Relaxed structures: Cu3AgSn2S4Se2

In Cu3AgSn2S4Se2, every Sn atom was replaced by Ge, Hf or Pb. Each began in the structure of Cu3AgSn2S4Se2, and the atoms and the lattice relaxed within its symmetry.

Cu3AgGe2S4Se2 (P1), relaxed in PBEsol (VASP):
12
Lattice="5.6579 -3.2977 -0.0191 5.67 3.3186 -0.0093 -0.0157 0.0094 6.3486" pbc="T T T"
Ag 1.998 1.038 0.03
Cu 9.345 1.032 0.031
Se 5.648 1.186 2.206
S 9.408 1.128 2.266
S 1.905 1.099 2.491
Ge 5.634 -1.172 2.926
Cu 1.954 -1.086 3.143
Cu 9.367 -0.974 3.115
Se 5.504 -1.089 5.382
S 9.53 -0.968 5.38
S 7.586 2.078 5.398
Ge 5.664 1.229 6.068

Cu3AgHf2S4Se2 (P1), relaxed in PBEsol (VASP):
12
Lattice="5.5852 -3.4055 -0.006 5.6017 3.4348 -0.0382 -0.0243 -0.0307 6.5525" pbc="T T T"
Cu 9.082 1.073 0.016
Ag 2.057 1.104 0.104
S 9.265 1.007 2.245
Se 5.612 1.319 2.287
S 1.922 1.011 2.545
Hf 5.542 -1.162 2.993
Cu 2.118 -1.134 3.285
Cu 9.154 -1.021 3.269
Se 5.425 -1.266 5.535
S 1.899 -1.171 5.528
S 9.33 -0.949 5.508
Hf 5.568 1.178 6.278

Cu3AgPb2S4Se2 (P1), relaxed in PBEsol (VASP):
12
Lattice="5.9927 -3.5122 0.0286 6.0101 3.5424 0.0298 0.0317 0.0009 6.3839" pbc="T T T"
S 9.583 0.966 2.238
S 2.458 0.973 2.421
Se 6.046 1.642 2.582
Pb 5.996 -1.325 2.797
Cu 2.234 -1.098 3.173
Cu 9.865 -1.01 3.207
S 2.269 -1.167 5.392
S 9.888 -0.89 5.423
Se 5.884 -1.407 5.71
Pb 6.018 1.327 6.219
Ag 2.22 1.085 6.377
Cu 9.811 1.093 6.409

Cu3AgPb2S4Se2 (P1), held on the lattice of Cu3AgSn2S4Se2, relaxed in r2SCAN (VASP):
12
Lattice="5.8987 -3.406 -0.0203 5.9127 3.4299 -0.0158 -0.0201 0.0042 6.5585" pbc="T T T"
Ag 2.127 1.083 0.021
Cu 9.623 1.07 -0.018
S 9.392 0.921 2.174
S 2.437 0.918 2.445
Se 5.932 1.59 2.539
Pb 5.89 -1.335 2.866
Cu 2.173 -1.106 3.282
Cu 9.718 -0.985 3.253
S 2.141 -1.148 5.491
S 9.723 -0.868 5.461
Se 5.715 -1.294 5.766
Pb 5.874 1.324 6.398

Cu3AgPb2S4Se2 (P1), held on the lattice of Cu3AgSn2S4Se2, relaxed in PBEsol (VASP):
12
Lattice="5.854 -3.3828 -0.0099 5.8595 3.392 -0.0095 -0.0108 0.0004 6.5043" pbc="T T T"
Ag 2.06 1.09 0.022
Cu 9.537 1.05 0.001
S 9.307 0.902 2.177
S 2.464 0.902 2.395
Se 5.895 1.542 2.563
Pb 5.868 -1.36 2.811
Cu 2.164 -1.083 3.273
Cu 9.657 -0.981 3.256
S 9.613 -0.879 5.441
S 2.155 -1.111 5.46
Se 5.667 -1.317 5.694
Pb 5.828 1.301 6.355
